Relaxed structures: MnCr2O4

In MnCr2O4, one Cr atom in 8 was replaced by Ge or Sn. All runs used one cell of 28 atoms, in which the atoms and the lattice relaxed.

Ge substituting for Cr in MnCr2O4 (F-43m), 1 in 8, spin-polarized, relaxed in PBEsol:
28
Lattice="0 -4.1799 -4.1799 -0.0033 -4.189 4.189 -8.3571 -0.0033 0.0033" pbc="T T T"
O -5.13 -3.289 -3.233
Cr -3.122 -3.132 -3.128
O -5.314 -5.335 -1.189
O -3.029 -3.028 -1.152
Cr -7.321 -5.234 -1.035
Cr -1.046 -3.133 -1.046
Cr -3.122 -1.052 -1.048
O -0.935 -5.115 -0.928
O -7.418 -3.253 -0.926
O -5.13 -0.947 -0.891
Mn -4.143 -4.188 0.008
O -7.432 -5.117 0.937
O -0.935 -3.252 0.935
O -3.27 -0.954 0.954
Cr -1.052 -5.233 1.053
Cr -7.321 -3.144 1.054
O -7.168 -1.146 1.146
Ge -5.222 -1.051 1.051
O -1.161 -7.216 1.161
O -3.035 -5.35 1.171
O -5.314 -2.991 1.155
Mn -6.299 -6.27 2.09
Mn -2.073 -2.114 2.114
O -1.161 -5.341 3.036
O -7.205 -3.03 3.03
Cr -5.233 -3.144 3.144
O -3.257 -3.261 3.261
Mn -0.019 -4.169 4.169

Sn substituting for Cr in MnCr2O4 (F-43m), 1 in 8, spin-polarized, relaxed in PBEsol:
28
Lattice="0 -4.1926 -4.1926 -0.0503 -4.2514 4.2514 -8.4225 -0.0503 0.0503" pbc="T T T"
Mn -6.4 -2.147 -2.045
O -3.053 -3.039 -1.153
O -5.414 -5.426 -1.01
Cr -1.067 -3.162 -1.031
Cr -7.437 -5.342 -0.937
O -0.979 -5.157 -0.887
O -7.501 -3.346 -0.847
Mn -4.14 -4.227 0.034
O -3.177 -0.944 0.944
O -5.186 -7.455 1.016
O -7.546 -5.226 1.033
O -0.979 -3.306 0.964
Cr -3.161 -7.371 1.107
Cr -1.096 -5.292 1.099
Cr -7.437 -3.256 1.149
Sn -5.273 -1.096 1.096
O -1.202 -7.278 1.228
O -3.07 -5.407 1.214
O -5.414 -3.183 1.233
O -7.371 -1.243 1.243
Mn -2.094 -2.166 2.166
O -1.202 -5.421 3.086
O -7.299 -3.135 3.135
Cr -3.161 -5.3 3.179
Cr -5.309 -3.218 3.218
O -5.186 -5.208 3.262
O -3.314 -3.309 3.309
Mn -0.089 -4.219 4.219
